Crystal record: Cu3NiO3 (R-3c)

The starting structure is that of Ag3BO3 (R-3c), with B replaced by Ni, and Ag replaced by Cu.

VASP relaxed the atoms and the lattice in PBE+U, with PBE PAW potentials (O, Ni_pv, Cu), a 520 eV cutoff, Gaussian smearing of 0.05 eV, U = 6.2 eV on Ni d and 3×3×3 k-points along the computed cell's own vectors. r2SCAN was run once at that geometry, with no U, from the same starting spins. The spins are collinear and spin–orbit coupling is left out, so no moment has an orbital part. An atom's moment is the part within a sphere round it, so the atoms' moments needn't add up to the cell's. In a test, such moments on V to Ni lay typically 0.2 to 0.4 μB from measured ordered moments. In a test, a search of spin orders like the one below ended with antiparallel spins for three in four known antiferromagnets, and with parallel ones for seven in eight ferromagnets.

Computing times, on virtual CPUs of a shared Intel Xeon server
Method | k-points | Work | Runs | Total CPU time
PBE+U (VASP) | 3×3×3 | 1 cell of 28 atoms, relaxed | 18 | 12 h
r2SCAN (VASP) | 3×3×3 | 1 cell of 28 atoms, fixed geometry | 1 | 64 min
A total includes any relaxation, mostly from another method's geometry, and further runs for band edges, spin states, other properties or references, whose cells and meshes can differ.

A machine-learned potential finds that the relaxed structure, once disturbed, distorts and gains about 97 meV per atom or more. In a metal, r2SCAN tends to overstate moments. The PBE+U formation energy is against the pure elements, each relaxed by the same method but with no U on Ni. It includes the fitted corrections of Wang et al. (2021) that the Materials Project uses: −0.687 eV for each O and −2.541 eV for each Ni. In a test on known compounds, such values lay typically 0.05 eV per atom from measured enthalpies, and over 0.18 in one case of ten. It doesn't show whether the crystal is stable against other compounds.

Net spin moment of the 28-atom cell: PBE+U gives 6.19 μB, r2SCAN gives 11.93 μB
Formation energy: PBE+U gives −0.617 eV/atom
Volume: PBE+U gives 12.61 Å³ per atom

In PBE+U the state given has parallel spins, and no gap or one of under 0.1 eV. Its spins started with sizes of 1 μB on Ni and 1 μB on Cu. The crystal was first relaxed from a start with parallel spins, and two other patterns of signs were then tried at that geometry. The first state is the one given. The nearest other had antiparallel spins that cancel, and lay 6 meV per atom of Ni above it. So small a difference leaves the true order open. The relaxation kept the symmetry of the atoms and their starting spins. Any distortions of under 0.02 Å were then averaged out. r2SCAN reached another spin state than PBE+U did.

The crystal is trigonal (R-3c). Its 28-atom cell in extended XYZ format, in Å:
28
Lattice="4.8388 2.7937 4.3533 -4.8388 2.7937 4.3533 0 -5.5873 4.3533" pbc="T T T"
O 3.033 3.081 5.611
O 1.152 -4.167 5.611
O 1.806 0.287 7.788
O -1.806 -0.287 5.272
O -1.152 4.167 7.449
O 0.654 1.708 5.272
O -0.654 -1.708 7.788
O 4.185 -1.086 7.449
O 1.152 -1.42 5.272
O -3.033 -3.081 7.449
O -1.152 1.42 7.788
O -4.185 1.086 5.611
Ni 0 0 8.282
Ni 0 0 4.778
Ni 0 0 1.752
Ni 0 0 11.308
Cu 0.462 -2.847 6.788
Cu -0.462 2.74 8.965
Cu 2.604 -0.97 8.965
Cu 2.697 -1.023 6.272
Cu 2.142 1.77 4.095
Cu 2.235 1.824 6.788
Cu -2.235 -1.824 6.272
Cu -0.462 2.847 6.272
Cu 0.462 -2.74 4.095
Cu -2.142 -1.77 8.965
Cu -2.604 0.97 4.095
Cu -2.697 1.023 6.788

Spin moments in μB, in the same order of atoms:
PBE+U: 0.02 0.02 0.02 0.02 0.02 0.02 0.02 0.02 0.02 0.02 0.02 0.02 1.68 1.68 1.68 1.68 −0.07 −0.07 −0.07 −0.07 −0.07 −0.07 −0.07 −0.07 −0.07 −0.07 −0.07 −0.07
r2SCAN: 0.22 0.22 0.22 0.22 0.22 0.22 0.22 0.22 0.22 0.22 0.22 0.22 1.51 1.51 1.51 1.51 0.25 0.25 0.25 0.25 0.25 0.25 0.25 0.25 0.25 0.25 0.25 0.25